Relaxed structures: AgCu7

In AgCu7, every Cu atom was replaced by Ni, Rh or Pt. Each began in the structure of AgCu7, and the atoms and the lattice relaxed within its symmetry.

AgCu7 (R-3m), relaxed in PBEsol (VASP):
{"group": "R-3m", "cell": {"a": 2.597, "c": 49.875}, "sites": [["Ag", "3b", 0, 0, 0.5], ["Cu", "3a", 0, 0, 0], ["Cu", "6c", 0, 0, 0.121], ["Cu", "6c", 0, 0, 0.2525], ["Cu", "6c", 0, 0, 0.3737]]}

AgNi7 (R-3m), spin-polarized, relaxed in PBEsol (VASP):
{"group": "R-3m", "cell": {"a": 2.523, "c": 48.939}, "sites": [["Ag", "3b", 0, 0, 0.5], ["Ni", "3a", 0, 0, 0], ["Ni", "6c", 0, 0, 0.1199], ["Ni", "6c", 0, 0, 0.2532], ["Ni", "6c", 0, 0, 0.3734]]}

AgRh7 (R-3m), relaxed in PBEsol (VASP):
{"group": "R-3m", "cell": {"a": 2.688, "c": 53.113}, "sites": [["Ag", "3b", 0, 0, 0.5], ["Rh", "3a", 0, 0, 0], ["Rh", "6c", 0, 0, 0.1222], ["Rh", "6c", 0, 0, 0.2514], ["Rh", "6c", 0, 0, 0.3743]]}

AgPt7 (R-3m), relaxed in PBEsol (VASP):
{"group": "R-3m", "cell": {"a": 2.765, "c": 54.936}, "sites": [["Ag", "3b", 0, 0, 0.5], ["Pt", "3a", 0, 0, 0], ["Pt", "6c", 0, 0, 0.124], ["Pt", "6c", 0, 0, 0.251], ["Pt", "6c", 0, 0, 0.3744]]}

AgPt7 (R-3m), held on the lattice of AgCu7, relaxed in r2SCAN (VASP):
{"group": "R-3m", "cell": {"a": 2.611, "c": 50.14}, "sites": [["Ag", "3b", 0, 0, 0.5], ["Pt", "3a", 0, 0, 0], ["Pt", "6c", 0, 0, 0.1251], ["Pt", "6c", 0, 0, 0.2501], ["Pt", "6c", 0, 0, 0.3749]]}

AgPt7 (R-3m), held on the lattice of AgCu7, relaxed in PBEsol (VASP):
{"group": "R-3m", "cell": {"a": 2.597, "c": 49.875}, "sites": [["Ag", "3b", 0, 0, 0.5], ["Pt", "3a", 0, 0, 0], ["Pt", "6c", 0, 0, 0.1252], ["Pt", "6c", 0, 0, 0.25], ["Pt", "6c", 0, 0, 0.3749]]}
